Crystal record: BaSr3Ge2Se8 (Pm)

BaSr3Ge2Se8 was modelled from Ba2GeSe4 (P21/m) by replacing 75% of the Ba by Sr in an ordered pattern.

We optimised the atoms and lattice with plane-wave r2SCAN in our DFT code, keeping the symmetry. We then ran the hybrid HSE06 (VASP) on the result. For comparison we relaxed it with PBEsol (our DFT code).

Computing times, on virtual CPUs of a shared AMD EPYC server
Method | k-points | One run
r2SCAN (our DFT code) | 4×4×3 | 2 min on 2 CPUs
PBEsol (our DFT code) | 4×4×3 | 1.8 min on 1 CPU
r2SCANh (our DFT code) | 2×2×2 | 88 s on 2 CPUs
HSE06 (VASP) | 2×2×2 | not given
One run is the wall time to compute the 14-atom cell from scratch, at fixed geometry with those k-points, plus any analysis of its bands, orbitals and charges, which differs between methods.

A machine-learned potential finds that this structure, once disturbed, distorts and gains at least 8 meV per atom.

The crystal is monoclinic (Pm). Its primitive cell in POSCAR format:
BaSr3Ge2Se8
1.0
7.0798 0 0.1394
0 7.067 0
-2.8686 0 8.197
Ge Se Sr Ba
2 8 3 1
Direct
0.7755 0.25 0.2035
0.2254 0.75 0.7968
0.5774 0.25 0.3763
0.4096 0.75 0.612
0.599 0.25 0.9246
0.3857 0.75 0.0788
0.0008 0.5028 0.2679
0.0074 0.4906 0.7352
0.0074 0.0094 0.7352
0.0008 0.9972 0.2679
0.2256 0.25 0.0545
0.2639 0.25 0.5659
0.7443 0.75 0.4358
0.7773 0.75 0.9458

At 0 K, r2SCAN finds it unstable, with imaginary vibration at the zone centre (down to 41i cm⁻¹).

Property | r2SCAN | HSE06 | PBEsol
Band gap (eV) | 1.79 | 2.32 | 1.17
Formation energy (eV/atom) | −1.509 | n/a | −1.297
Volume per atom (Å³) | 29.50 | n/a | 28.16
Harmonic-mean hole mass (m_e) | 0.50 | n/a | 0.36
Long-wavelength refractive index | 2.32 | n/a | n/a

In r2SCAN the gap is direct; the valence edge is mainly Se p; the conduction edge is mainly Se p and Ge s.